Relaxed structures: GaN

Biaxial strain was applied to GaN in the (110) plane. Positive strain is tensile. The atoms and the rest of the lattice relaxed, so that the only stress is the imposed one.

GaN (Fm-3m), relaxed in HSE06 (our DFT code):
{"group": "Fm-3m", "cell": {"a": 4.209}, "sites": [["Ga", "4a", 0, 0, 0], ["N", "4b", 0, 0, 0.5]]}

GaN (Fm-3m), relaxed in N12 (VASP):
{"group": "Fm-3m", "cell": {"a": 4.194}, "sites": [["Ga", "4a", 0, 0, 0], ["N", "4b", 0, 0, 0.5]]}

GaN (Fm-3m), relaxed in r2SCAN+rVV10 (our DFT code):
{"group": "Fm-3m", "cell": {"a": 4.208}, "sites": [["Ga", "4a", 0, 0, 0], ["N", "4b", 0, 0, 0.5]]}

GaN (Fm-3m), -1.5% biaxial strain in the (110) plane, relaxed in HSE06 (our DFT code):
{"group": "Immm", "cell": {"a": 2.932, "b": 2.998, "c": 4.146}, "sites": [["Ga", "2a", 0, 0, 0], ["N", "2c", 0, 0, 0.5]]}

GaN (Fm-3m), -1.5% biaxial strain in the (110) plane, relaxed in PBEsol (ABINIT):
{"group": "Immm", "cell": {"a": 2.941, "b": 3.007, "c": 4.159}, "sites": [["Ga", "2a", 0, 0, 0], ["N", "2c", 0, 0, 0.5]]}

GaN (Fm-3m), -1.5% biaxial strain in the (110) plane, relaxed in r2SCAN (our DFT code):
{"group": "Immm", "cell": {"a": 2.937, "b": 3.003, "c": 4.154}, "sites": [["Ga", "2a", 0, 0, 0], ["N", "2c", 0, 0, 0.5]]}

GaN (Fm-3m), -1.5% biaxial strain in the (110) plane, relaxed in LDA (VASP):
{"group": "Immm", "cell": {"a": 2.916, "b": 2.982, "c": 4.124}, "sites": [["Ga", "2a", 0, 0, 0], ["N", "2c", 0, 0, 0.5]]}

GaN (Fm-3m), -1.5% biaxial strain in the (110) plane, relaxed in N12 (VASP):
{"group": "Immm", "cell": {"a": 2.921, "b": 2.985, "c": 4.131}, "sites": [["Ga", "2a", 0, 0, 0], ["N", "2c", 0, 0, 0.5]]}

GaN (Fm-3m), -1.5% biaxial strain in the (110) plane, relaxed in r2SCAN+rVV10 (our DFT code):
{"group": "Immm", "cell": {"a": 2.931, "b": 2.997, "c": 4.145}, "sites": [["Ga", "2a", 0, 0, 0], ["N", "2c", 0, 0, 0.5]]}

GaN (Fm-3m), -0.75% biaxial strain in the (110) plane, relaxed in HSE06 (our DFT code):
{"group": "Immm", "cell": {"a": 2.954, "b": 2.987, "c": 4.177}, "sites": [["Ga", "2a", 0, 0, 0], ["N", "2c", 0, 0, 0.5]]}

GaN (Fm-3m), -0.75% biaxial strain in the (110) plane, relaxed in PBEsol (ABINIT):
{"group": "Immm", "cell": {"a": 2.963, "b": 2.996, "c": 4.19}, "sites": [["Ga", "2a", 0, 0, 0], ["N", "2c", 0, 0, 0.5]]}

GaN (Fm-3m), -0.75% biaxial strain in the (110) plane, relaxed in r2SCAN (our DFT code):
{"group": "Immm", "cell": {"a": 2.959, "b": 2.992, "c": 4.185}, "sites": [["Ga", "2a", 0, 0, 0], ["N", "2c", 0, 0, 0.5]]}

GaN (Fm-3m), -0.75% biaxial strain in the (110) plane, relaxed in LDA (VASP):
{"group": "Immm", "cell": {"a": 2.938, "b": 2.971, "c": 4.155}, "sites": [["Ga", "2a", 0, 0, 0], ["N", "2c", 0, 0, 0.5]]}

GaN (Fm-3m), -0.75% biaxial strain in the (110) plane, relaxed in N12 (VASP):
{"group": "Immm", "cell": {"a": 2.943, "b": 2.973, "c": 4.162}, "sites": [["Ga", "2a", 0, 0, 0], ["N", "2c", 0, 0, 0.5]]}

GaN (Fm-3m), -0.75% biaxial strain in the (110) plane, relaxed in r2SCAN+rVV10 (our DFT code):
{"group": "Immm", "cell": {"a": 2.953, "b": 2.986, "c": 4.177}, "sites": [["Ga", "2a", 0, 0, 0], ["N", "2c", 0, 0, 0.5]]}

GaN (Fm-3m), +0.75% biaxial strain in the (110) plane, relaxed in HSE06 (our DFT code):
{"group": "Immm", "cell": {"a": 2.967, "b": 2.999, "c": 4.241}, "sites": [["Ga", "2a", 0, 0, 0], ["N", "2c", 0, 0, 0.5]]}

GaN (Fm-3m), +0.75% biaxial strain in the (110) plane, relaxed in PBEsol (ABINIT):
{"group": "Immm", "cell": {"a": 2.976, "b": 3.008, "c": 4.254}, "sites": [["Ga", "2a", 0, 0, 0], ["N", "2c", 0, 0, 0.5]]}

GaN (Fm-3m), +0.75% biaxial strain in the (110) plane, relaxed in r2SCAN (our DFT code):
{"group": "Immm", "cell": {"a": 2.973, "b": 3.004, "c": 4.249}, "sites": [["Ga", "2a", 0, 0, 0], ["N", "2c", 0, 0, 0.5]]}

GaN (Fm-3m), +0.75% biaxial strain in the (110) plane, relaxed in LDA (VASP):
{"group": "Immm", "cell": {"a": 2.95, "b": 2.982, "c": 4.218}, "sites": [["Ga", "2a", 0, 0, 0], ["N", "2c", 0, 0, 0.5]]}

GaN (Fm-3m), +0.75% biaxial strain in the (110) plane, relaxed in N12 (VASP):
{"group": "Immm", "cell": {"a": 2.954, "b": 2.988, "c": 4.225}, "sites": [["Ga", "2a", 0, 0, 0], ["N", "2c", 0, 0, 0.5]]}

GaN (Fm-3m), +0.75% biaxial strain in the (110) plane, relaxed in r2SCAN+rVV10 (our DFT code):
{"group": "Immm", "cell": {"a": 2.966, "b": 2.998, "c": 4.24}, "sites": [["Ga", "2a", 0, 0, 0], ["N", "2c", 0, 0, 0.5]]}

GaN (Fm-3m), +1.5% biaxial strain in the (110) plane, relaxed in HSE06 (our DFT code):
{"group": "Immm", "cell": {"a": 2.958, "b": 3.021, "c": 4.272}, "sites": [["Ga", "2a", 0, 0, 0], ["N", "2c", 0, 0, 0.5]]}

GaN (Fm-3m), +1.5% biaxial strain in the (110) plane, relaxed in PBEsol (ABINIT):
{"group": "Immm", "cell": {"a": 2.967, "b": 3.03, "c": 4.285}, "sites": [["Ga", "2a", 0, 0, 0], ["N", "2c", 0, 0, 0.5]]}

GaN (Fm-3m), +1.5% biaxial strain in the (110) plane, relaxed in r2SCAN (our DFT code):
{"group": "Immm", "cell": {"a": 2.964, "b": 3.027, "c": 4.28}, "sites": [["Ga", "2a", 0, 0, 0], ["N", "2c", 0, 0, 0.5]]}

GaN (Fm-3m), +1.5% biaxial strain in the (110) plane, relaxed in LDA (VASP):
{"group": "Immm", "cell": {"a": 2.941, "b": 3.005, "c": 4.249}, "sites": [["Ga", "2a", 0, 0, 0], ["N", "2c", 0, 0, 0.5]]}

GaN (Fm-3m), +1.5% biaxial strain in the (110) plane, relaxed in N12 (VASP):
{"group": "Immm", "cell": {"a": 2.945, "b": 3.01, "c": 4.257}, "sites": [["Ga", "2a", 0, 0, 0], ["N", "2c", 0, 0, 0.5]]}

GaN (Fm-3m), +1.5% biaxial strain in the (110) plane, relaxed in r2SCAN+rVV10 (our DFT code):
{"group": "Immm", "cell": {"a": 2.958, "b": 3.02, "c": 4.271}, "sites": [["Ga", "2a", 0, 0, 0], ["N", "2c", 0, 0, 0.5]]}

GaN (Fm-3m), +1.5% biaxial strain in the (110) plane, other dimensions held, relaxed in HSE06 (our DFT code):
{"group": "Immm", "cell": {"a": 2.976, "b": 3.021, "c": 4.272}, "sites": [["Ga", "2a", 0, 0, 0], ["N", "2c", 0, 0, 0.5]]}

GaN (Fm-3m), +1.5% biaxial strain in the (110) plane, other dimensions held, relaxed in PBEsol (ABINIT):
{"group": "Immm", "cell": {"a": 2.985, "b": 3.03, "c": 4.285}, "sites": [["Ga", "2a", 0, 0, 0], ["N", "2c", 0, 0, 0.5]]}

GaN (Fm-3m), +1.5% biaxial strain in the (110) plane, other dimensions held, relaxed in r2SCAN (our DFT code):
{"group": "Immm", "cell": {"a": 2.982, "b": 3.027, "c": 4.28}, "sites": [["Ga", "2a", 0, 0, 0], ["N", "2c", 0, 0, 0.5]]}

GaN (Fm-3m), +1.5% biaxial strain in the (110) plane, other dimensions held, relaxed in LDA (VASP):
{"group": "Immm", "cell": {"a": 2.96, "b": 3.005, "c": 4.249}, "sites": [["Ga", "2a", 0, 0, 0], ["N", "2c", 0, 0, 0.5]]}

GaN (Fm-3m), +1.5% biaxial strain in the (110) plane, other dimensions held, relaxed in N12 (VASP):
{"group": "Immm", "cell": {"a": 2.966, "b": 3.01, "c": 4.257}, "sites": [["Ga", "2a", 0, 0, 0], ["N", "2c", 0, 0, 0.5]]}

GaN (Fm-3m), +1.5% biaxial strain in the (110) plane, other dimensions held, relaxed in r2SCAN+rVV10 (our DFT code):
{"group": "Immm", "cell": {"a": 2.976, "b": 3.02, "c": 4.271}, "sites": [["Ga", "2a", 0, 0, 0], ["N", "2c", 0, 0, 0.5]]}
